Relaxed structures: BaSrCu4

In BaSrCu4, every Cu atom was replaced by Ni, Zn or Ag. Each began in the structure of BaSrCu4, and the atoms and the lattice relaxed within its symmetry.

BaSrCu4 (Immm), relaxed in PBEsol (our DFT code):
{"group": "Immm", "cell": {"a": 4.253, "b": 7.368, "c": 8.549}, "sites": [["Ba", "2a", 0, 0, 0], ["Cu", "8l", 0, 0.3333, 0.2468], ["Sr", "2c", 0, 0, 0.5]]}

BaSrCu4 (Immm), relaxed in SG4 (VASP):
{"group": "Immm", "cell": {"a": 4.273, "b": 7.397, "c": 8.55}, "sites": [["Ba", "2a", 0, 0, 0], ["Cu", "8l", 0, 0.3332, 0.2471], ["Sr", "2c", 0, 0, 0.5]]}

BaSrCu4 (Immm), relaxed in r2SCAN+rVV10 (our DFT code):
{"group": "Immm", "cell": {"a": 4.269, "b": 7.4, "c": 8.66}, "sites": [["Ba", "2a", 0, 0, 0], ["Cu", "8l", 0, 0.3334, 0.2464], ["Sr", "2c", 0, 0, 0.5]]}

BaSrCu4 (Immm), relaxed in HSE06 (our DFT code):
{"group": "Immm", "cell": {"a": 4.421, "b": 7.638, "c": 8.659}, "sites": [["Ba", "2a", 0, 0, 0], ["Cu", "8l", 0, 0.3331, 0.2465], ["Sr", "2c", 0, 0, 0.5]]}

BaSrCu4 (Immm), relaxed in HISS (our DFT code):
{"group": "Immm", "cell": {"a": 4.438, "b": 7.667, "c": 8.653}, "sites": [["Ba", "2a", 0, 0, 0], ["Cu", "8l", 0, 0.3332, 0.2464], ["Sr", "2c", 0, 0, 0.5]]}

BaSrNi4 (Immm), relaxed in PBEsol (our DFT code):
{"group": "Immm", "cell": {"a": 3.949, "b": 6.846, "c": 8.886}, "sites": [["Ba", "2a", 0, 0, 0], ["Ni", "8l", 0, 0.3333, 0.2466], ["Sr", "2c", 0, 0, 0.5]]}

BaSrNi4 (Immm), relaxed in SG4 (VASP):
{"group": "Immm", "cell": {"a": 3.959, "b": 6.864, "c": 8.885}, "sites": [["Ba", "2a", 0, 0, 0], ["Ni", "8l", 0, 0.3333, 0.2469], ["Sr", "2c", 0, 0, 0.5]]}

BaSrNi4 (Immm), relaxed in r2SCAN+rVV10 (our DFT code):
{"group": "Immm", "cell": {"a": 3.955, "b": 6.858, "c": 9.001}, "sites": [["Ba", "2a", 0, 0, 0], ["Ni", "8l", 0, 0.3333, 0.2463], ["Sr", "2c", 0, 0, 0.5]]}

BaSrNi4 (Immm), relaxed in HISS (our DFT code):
{"group": "Immm", "cell": {"a": 4.023, "b": 6.97, "c": 8.795}, "sites": [["Ba", "2a", 0, 0, 0], ["Ni", "8l", 0, 0.3331, 0.2458], ["Sr", "2c", 0, 0, 0.5]]}

BaSrZn4 (Immm), relaxed in PBEsol (our DFT code):
{"group": "Immm", "cell": {"a": 4.525, "b": 7.797, "c": 8.644}, "sites": [["Ba", "2a", 0, 0, 0], ["Sr", "2c", 0, 0, 0.5], ["Zn", "8l", 0, 0.3334, 0.2456]]}

BaSrZn4 (Immm), relaxed in SG4 (VASP):
{"group": "Immm", "cell": {"a": 4.545, "b": 7.83, "c": 8.634}, "sites": [["Ba", "2a", 0, 0, 0], ["Sr", "2c", 0, 0, 0.5], ["Zn", "8l", 0, 0.3333, 0.2456]]}

BaSrZn4 (Immm), relaxed in r2SCAN+rVV10 (our DFT code):
{"group": "Immm", "cell": {"a": 4.545, "b": 7.83, "c": 8.787}, "sites": [["Ba", "2a", 0, 0, 0], ["Sr", "2c", 0, 0, 0.5], ["Zn", "8l", 0, 0.3337, 0.2447]]}

BaSrZn4 (Immm), relaxed in HISS (our DFT code):
{"group": "Immm", "cell": {"a": 4.66, "b": 8.084, "c": 8.775}, "sites": [["Ba", "2a", 0, 0, 0], ["Sr", "2c", 0, 0, 0.5], ["Zn", "8l", 0, 0.3336, 0.2462]]}

BaSrAg4 (Immm), relaxed in PBEsol (our DFT code):
{"group": "Immm", "cell": {"a": 4.752, "b": 8.241, "c": 8.252}, "sites": [["Ag", "8l", 0, 0.3334, 0.2429], ["Ba", "2a", 0, 0, 0], ["Sr", "2c", 0, 0, 0.5]]}

BaSrAg4 (Immm), relaxed in SG4 (VASP):
{"group": "Immm", "cell": {"a": 4.771, "b": 8.23, "c": 8.261}, "sites": [["Ag", "8l", 0, 0.2434, 0.3333], ["Ba", "2a", 0, 0, 0], ["Sr", "2d", 0, 0.5, 0]]}

BaSrAg4 (Immm), relaxed in r2SCAN+rVV10 (our DFT code):
{"group": "Immm", "cell": {"a": 4.772, "b": 8.29, "c": 8.337}, "sites": [["Ag", "8l", 0, 0.3336, 0.2428], ["Ba", "2a", 0, 0, 0], ["Sr", "2c", 0, 0, 0.5]]}

BaSrAg4 (Immm), relaxed in HSE06 (our DFT code):
{"group": "Immm", "cell": {"a": 4.866, "b": 8.445, "c": 8.53}, "sites": [["Ag", "8l", 0, 0.3334, 0.2438], ["Ba", "2a", 0, 0, 0], ["Sr", "2c", 0, 0, 0.5]]}

BaSrAg4 (Immm), relaxed in HISS (our DFT code):
{"group": "Immm", "cell": {"a": 4.872, "b": 8.459, "c": 8.566}, "sites": [["Ag", "8l", 0, 0.3334, 0.2439], ["Ba", "2a", 0, 0, 0], ["Sr", "2c", 0, 0, 0.5]]}

BaSrAg4 (Immm), held on the lattice of BaSrCu4, relaxed in r2SCAN (our DFT code):
{"group": "Immm", "cell": {"a": 4.293, "b": 7.44, "c": 8.736}, "sites": [["Ag", "8l", 0, 0.3319, 0.2245], ["Ba", "2a", 0, 0, 0], ["Sr", "2c", 0, 0, 0.5]]}

BaSrAg4 (Immm), held on the lattice of BaSrCu4, relaxed in PBEsol (our DFT code):
{"group": "Immm", "cell": {"a": 4.253, "b": 7.368, "c": 8.549}, "sites": [["Ag", "8l", 0, 0.3313, 0.2205], ["Ba", "2a", 0, 0, 0], ["Sr", "2c", 0, 0, 0.5]]}

BaSrAg4 (Immm), held on the lattice of BaSrCu4, relaxed in SG4 (VASP):
{"group": "Immm", "cell": {"a": 4.273, "b": 7.397, "c": 8.55}, "sites": [["Ag", "8l", 0, 0.3317, 0.2244], ["Ba", "2a", 0, 0, 0], ["Sr", "2c", 0, 0, 0.5]]}

BaSrAg4 (Immm), held on the lattice of BaSrCu4, relaxed in r2SCAN+rVV10 (our DFT code):
{"group": "Immm", "cell": {"a": 4.269, "b": 7.4, "c": 8.661}, "sites": [["Ag", "8l", 0, 0.3316, 0.2225], ["Ba", "2a", 0, 0, 0], ["Sr", "2c", 0, 0, 0.5]]}

BaSrAg4 (Immm), held on the lattice of BaSrCu4, relaxed in HISS (our DFT code):
{"group": "Immm", "cell": {"a": 4.438, "b": 7.668, "c": 8.653}, "sites": [["Ag", "8l", 0, 0.3328, 0.2345], ["Ba", "2a", 0, 0, 0], ["Sr", "2c", 0, 0, 0.5]]}
